CuGeSb2Te5 (P3m1)

The starting structure is that of Ge2Sb2Te5 (P-3m1), with half of the Ge replaced by Cu in one ordered arrangement.

Method
VASP relaxed the cell in rev-vdW-DF2, with PBE PAW potentials (Cu, Ge_d, Sb, Te), a 500 eV cutoff, Gaussian smearing of 0.1 eV.

Computing times, on virtual CPUs of a shared server
Method | k-points | One run
rev-vdW-DF2 (VASP) | 9×9×2 | 3.2 min on 6 CPUs
One run is the wall time to compute the 9-atom cell from scratch, at fixed geometry with those k-points, plus any analysis of its bands, orbitals and charges, which differs between methods.

A machine-learned potential finds that this structure, once disturbed, distorts and gains at least 8 meV per atom. The density of states is a broadened average over interpolated bands, and can be 20% or more from the value at the Fermi level itself. The k-mesh alone can make changes of about 3% in the density of states, so its trend here is hardly resolved.

Structure
The crystal is trigonal (P3m1). Its primitive cell in extended XYZ format, in Å:
9
Lattice="3.6284 0 -2.0949 -3.6284 0 -2.0949 0 16.6783 0" pbc="T T T"
Cu 1.209 1.712 -2.095
Ge -1.209 15.202 -2.095
Sb 0 11.415 0
Sb 0 5.101 0
Te 0 0.209 0
Te 1.209 13.469 -2.095
Te -1.209 3.091 -2.095
Te -1.209 9.628 -2.095
Te 1.209 6.886 -2.095

Properties
Formation energy (eV/atom): rev-vdW-DF2 gives −0.067
Volume per atom (Å³): rev-vdW-DF2 gives 28.17
Density of states at E_F (states/eV per atom): rev-vdW-DF2 gives 0.47

It has no band gap in rev-vdW-DF2.